Computed properties of TaMoS2Se2 (Pm)

TaMoS2Se2 was derived from WMoS2Se2 (Pm; itself made from MoSe2 by substitution) by replacing W by Ta.

Method
VASP relaxed the cell in PBE+D3(BJ), with PBE PAW potentials (S, Se, Mo_sv, Ta_pv), a 450 eV cutoff, Gaussian smearing of 0.1 eV.

Computing times, on virtual CPUs of a shared server
Method | k-points | One run
PBE+D3(BJ) (VASP) | 7×11×6 | 3.3 min on 1 CPU
r2SCAN (VASP) | 7×11×6 | 5.6 min on 2 CPUs
One run is the wall time to compute the 6-atom cell from scratch, at fixed geometry with those k-points, plus any analysis of its bands, orbitals and charges, which differs between methods.

The density of states is a broadened average over interpolated bands, and can be 20% or more from the value at the Fermi level itself. The formation energy's elemental references include the S8 molecule.

Structure
The crystal is monoclinic (Pm). Its primitive cell in extended XYZ format, in Å:
6
Lattice="5.7087 0 -0.0396 0 3.2999 0 -1.9529 0 6.0572" pbc="T T T"
S 1.883 0 1.537
S -0.086 0 4.497
Se 4.802 1.65 1.647
Se 2.819 1.65 4.345
Mo -0.949 1.65 6.05
Ta 3.75 0 -0.018

Properties
Formation energy (eV/atom): PBE+D3(BJ) gives −0.895
Volume per atom (Å³): PBE+D3(BJ) gives 18.98
Density of states at E_F (states/eV per atom): PBE+D3(BJ) gives 0.54

It has no band gap in PBE+D3(BJ), and the states at the Fermi level are mainly Mo d and Ta d.